Relaxed structures: CaHfIr

In CaHfIr, one Hf atom in 8 was replaced by Ti, Nb or Ta. All runs used one cell of 24 atoms, in which the atoms and the lattice relaxed.

CaHfIr (P4/nmm), relaxed in PBEsol:
{"group": "P4/nmm", "origin": 2, "cell": {"a": 4.48, "c": 7.119}, "sites": [["Ca", "2c", 0.25, 0.25, 0.366], ["Hf", "2a", 0.25, 0.75, 0], ["Ir", "2c", 0.25, 0.25, 0.8051]]}

CaHfIr (P4/nmm), relaxed in r2SCAN+SOC:
{"group": "P4/nmm", "origin": 2, "cell": {"a": 4.476, "c": 7.3}, "sites": [["Ca", "2c", 0.25, 0.25, 0.3654], ["Hf", "2a", 0.25, 0.75, 0], ["Ir", "2c", 0.25, 0.25, 0.8048]]}

Ti substituting for Hf in CaHfIr (P4/nmm), 1 in 8, relaxed in r2SCAN:
{"group": "I-4m2", "cell": {"a": 8.944, "c": 14.485}, "sites": [["Ca", "8i", 0, 0.2465, 0.315], ["Ca", "8i", 0, 0.2501, 0.8195], ["Hf", "2b", 0, 0, 0.5], ["Hf", "4f", 0, 0.5, 0.0065], ["Hf", "8g", 0.2476, 0.2476, 0], ["Ir", "8i", 0, 0.2399, 0.097], ["Ir", "8i", 0, 0.2535, 0.5953], ["Ti", "2a", 0, 0, 0]]}

Ti substituting for Hf in CaHfIr (P4/nmm), 1 in 8, relaxed in PBEsol:
{"group": "I-4m2", "cell": {"a": 8.901, "c": 14.258}, "sites": [["Ca", "8i", 0, 0.247, 0.3157], ["Ca", "8i", 0, 0.2493, 0.8195], ["Hf", "2b", 0, 0, 0.5], ["Hf", "4f", 0, 0.5, 0.0054], ["Hf", "8g", 0.2479, 0.2479, 0], ["Ir", "8i", 0, 0.2404, 0.0973], ["Ir", "8i", 0, 0.2528, 0.5965], ["Ti", "2a", 0, 0, 0]]}

Ti substituting for Hf in CaHfIr (P4/nmm), 1 in 8, relaxed in r2SCAN+SOC:
{"group": "I-4m2", "cell": {"a": 8.893, "c": 14.615}, "sites": [["Ca", "8i", 0, 0.2465, 0.3159], ["Ca", "8i", 0, 0.2506, 0.8198], ["Hf", "2b", 0, 0, 0.5], ["Hf", "4f", 0, 0.5, 0.0062], ["Hf", "8g", 0.2475, 0.2475, 0], ["Ir", "8i", 0, 0.24, 0.0979], ["Ir", "8i", 0, 0.2535, 0.5963], ["Ti", "2a", 0, 0, 0]]}

Nb substituting for Hf in CaHfIr (P4/nmm), 1 in 8, relaxed in r2SCAN:
{"group": "I-4m2", "cell": {"a": 9.016, "c": 14.341}, "sites": [["Ca", "8i", 0, 0.2493, 0.3147], ["Ca", "8i", 0, 0.2495, 0.819], ["Hf", "2b", 0, 0, 0.5], ["Hf", "4f", 0, 0.5, 0.0032], ["Hf", "8g", 0.2499, 0.2499, 0], ["Ir", "8i", 0, 0.2426, 0.0944], ["Ir", "8i", 0, 0.2515, 0.5965], ["Nb", "2a", 0, 0, 0]]}

Nb substituting for Hf in CaHfIr (P4/nmm), 1 in 8, relaxed in PBEsol:
{"group": "I-4m2", "cell": {"a": 8.964, "c": 14.161}, "sites": [["Ca", "8i", 0, 0.2491, 0.3153], ["Ca", "8i", 0, 0.2493, 0.8193], ["Hf", "2b", 0, 0, 0.5], ["Hf", "4f", 0, 0.5, 0.0025], ["Hf", "8g", 0.2499, 0.2499, 0.5], ["Ir", "8i", 0, 0.2429, 0.095], ["Ir", "8i", 0, 0.2512, 0.5975], ["Nb", "2a", 0, 0, 0]]}

Nb substituting for Hf in CaHfIr (P4/nmm), 1 in 8, relaxed in r2SCAN+SOC:
{"group": "I-4m2", "cell": {"a": 8.984, "c": 14.398}, "sites": [["Ca", "8i", 0, 0.249, 0.3152], ["Ca", "8i", 0, 0.25, 0.8193], ["Hf", "2b", 0, 0, 0.5], ["Hf", "4f", 0, 0.5, 0.0034], ["Hf", "8g", 0.25, 0.25, 0], ["Ir", "8i", 0, 0.2425, 0.0953], ["Ir", "8i", 0, 0.2516, 0.5972], ["Nb", "2a", 0, 0, 0]]}

Ta substituting for Hf in CaHfIr (P4/nmm), 1 in 8, relaxed in r2SCAN:
{"group": "I-4m2", "cell": {"a": 9.005, "c": 14.383}, "sites": [["Ca", "8i", 0, 0.2479, 0.3149], ["Ca", "8i", 0, 0.2499, 0.819], ["Hf", "2b", 0, 0, 0.5], ["Hf", "4f", 0, 0.5, 0.0039], ["Hf", "8g", 0.2494, 0.2494, 0], ["Ir", "8i", 0, 0.2411, 0.0949], ["Ir", "8i", 0, 0.2521, 0.596], ["Ta", "2a", 0, 0, 0]]}

Ta substituting for Hf in CaHfIr (P4/nmm), 1 in 8, relaxed in PBEsol:
{"group": "I-4m2", "cell": {"a": 8.955, "c": 14.2}, "sites": [["Ca", "8i", 0, 0.2481, 0.3155], ["Ca", "8i", 0, 0.2496, 0.8192], ["Hf", "2b", 0, 0, 0.5], ["Hf", "4f", 0, 0.5, 0.003], ["Hf", "8g", 0.2496, 0.2496, 0], ["Ir", "8i", 0, 0.2418, 0.0955], ["Ir", "8i", 0, 0.2516, 0.5971], ["Ta", "2a", 0, 0, 0]]}

Ta substituting for Hf in CaHfIr (P4/nmm), 1 in 8, relaxed in r2SCAN+SOC:
{"group": "I-4m2", "cell": {"a": 8.967, "c": 14.466}, "sites": [["Ca", "8i", 0, 0.2475, 0.3153], ["Ca", "8i", 0, 0.2504, 0.8195], ["Hf", "2b", 0, 0, 0.5], ["Hf", "4f", 0, 0.5, 0.0041], ["Hf", "8g", 0.2494, 0.2494, 0], ["Ir", "8i", 0, 0.2409, 0.0958], ["Ir", "8i", 0, 0.2523, 0.5967], ["Ta", "2a", 0, 0, 0]]}
